Relaxed structures: Hf3Zr2N5

A uniaxial stress strained Hf3Zr2N5 along [100]. Positive strain is tensile. Indices refer to the conventional cell of the ordered crystal (C2/m). On the cubic axes of the simpler crystal in which Zr and Hf aren't told apart, [100] is of the type <332>. The atoms and the rest of the lattice relaxed, so that the only stress is the imposed one.

Hf3Zr2N5 (C2/m), relaxed in r2SCAN (VASP):
{"group": "C2/m", "cell": {"a": 10.655, "b": 3.205, "c": 7.897, "beta": 119.6}, "sites": [["Hf", "2a", 0, 0, 0], ["Hf", "4i", 0.1956, 0, 0.7952], ["N", "2c", 0, 0, 0.5], ["N", "4i", 0.1035, 0.5, 0.9057], ["N", "4i", 0.1997, 0, 0.2872], ["Zr", "4i", 0.1048, 0.5, 0.4027]]}

Hf3Zr2N5 (C2/m), -1% uniaxial strain along [100], relaxed in r2SCAN (VASP):
{"group": "C2/m", "cell": {"a": 10.55, "b": 3.217, "c": 7.896, "beta": 119.34}, "sites": [["Hf", "2a", 0, 0, 0], ["Hf", "4i", 0.1954, 0, 0.7951], ["N", "2c", 0, 0, 0.5], ["N", "4i", 0.1034, 0.5, 0.9059], ["N", "4i", 0.1996, 0, 0.287], ["Zr", "4i", 0.1049, 0.5, 0.4029]]}

Hf3Zr2N5 (C2/m), -1% uniaxial strain along [100], relaxed in PBE (VASP):
{"group": "C2/m", "cell": {"a": 10.594, "b": 3.23, "c": 7.915, "beta": 119.31}, "sites": [["Hf", "2a", 0, 0, 0], ["Hf", "4i", 0.1965, 0, 0.7964], ["N", "2c", 0, 0, 0.5], ["N", "4i", 0.1029, 0.5, 0.9051], ["N", "4i", 0.2001, 0, 0.2903], ["Zr", "4i", 0.1031, 0.5, 0.4018]]}

Hf3Zr2N5 (C2/m), -2% uniaxial strain along [100], relaxed in r2SCAN (VASP):
{"group": "C2/m", "cell": {"a": 10.444, "b": 3.228, "c": 7.894, "beta": 119.08}, "sites": [["Hf", "2a", 0, 0, 0], ["Hf", "4i", 0.1953, 0, 0.7952], ["N", "2c", 0, 0, 0.5], ["N", "4i", 0.1033, 0.5, 0.9061], ["N", "4i", 0.1996, 0, 0.2871], ["Zr", "4i", 0.1048, 0.5, 0.4029]]}

Hf3Zr2N5 (C2/m), -2% uniaxial strain along [100], relaxed in PBE (VASP):
{"group": "C2/m", "cell": {"a": 10.487, "b": 3.242, "c": 7.914, "beta": 119.06}, "sites": [["Hf", "2a", 0, 0, 0], ["Hf", "4i", 0.1964, 0, 0.7964], ["N", "2c", 0, 0, 0.5], ["N", "4i", 0.1028, 0.5, 0.9052], ["N", "4i", 0.2001, 0, 0.2903], ["Zr", "4i", 0.1031, 0.5, 0.4019]]}

Hf3Zr2N5 (C2/m), -3% uniaxial strain along [100], relaxed in r2SCAN (VASP):
{"group": "C2/m", "cell": {"a": 10.337, "b": 3.24, "c": 7.892, "beta": 118.83}, "sites": [["Hf", "2a", 0, 0, 0], ["Hf", "4i", 0.1953, 0, 0.7952], ["N", "2c", 0, 0, 0.5], ["N", "4i", 0.1032, 0.5, 0.9063], ["N", "4i", 0.1997, 0, 0.2872], ["Zr", "4i", 0.1047, 0.5, 0.4029]]}

Hf3Zr2N5 (C2/m), -3% uniaxial strain along [100], relaxed in PBE (VASP):
{"group": "C2/m", "cell": {"a": 10.38, "b": 3.255, "c": 7.913, "beta": 118.8}, "sites": [["Hf", "2a", 0, 0, 0], ["Hf", "4i", 0.1964, 0, 0.7965], ["N", "2c", 0, 0, 0.5], ["N", "4i", 0.1027, 0.5, 0.9053], ["N", "4i", 0.2001, 0, 0.2903], ["Zr", "4i", 0.1031, 0.5, 0.4019]]}

Hf3Zr2N5 (C2/m), -3% uniaxial strain along [100], other dimensions held, relaxed in r2SCAN (VASP):
{"group": "C2/m", "cell": {"a": 10.337, "b": 3.206, "c": 7.837, "beta": 118.85}, "sites": [["Hf", "2a", 0, 0, 0], ["Hf", "4i", 0.1954, 0, 0.7955], ["N", "2c", 0, 0, 0.5], ["N", "4i", 0.1032, 0.5, 0.906], ["N", "4i", 0.1997, 0, 0.2878], ["Zr", "4i", 0.1044, 0.5, 0.4026]]}

Hf3Zr2N5 (C2/m), -3% uniaxial strain along [100], other dimensions held, relaxed in PBE (VASP):
{"group": "C2/m", "cell": {"a": 10.38, "b": 3.218, "c": 7.858, "beta": 118.82}, "sites": [["Hf", "2a", 0, 0, 0], ["Hf", "4i", 0.1965, 0, 0.7966], ["N", "2c", 0, 0, 0.5], ["N", "4i", 0.1027, 0.5, 0.9051], ["N", "4i", 0.2, 0, 0.2907], ["Zr", "4i", 0.103, 0.5, 0.4017]]}
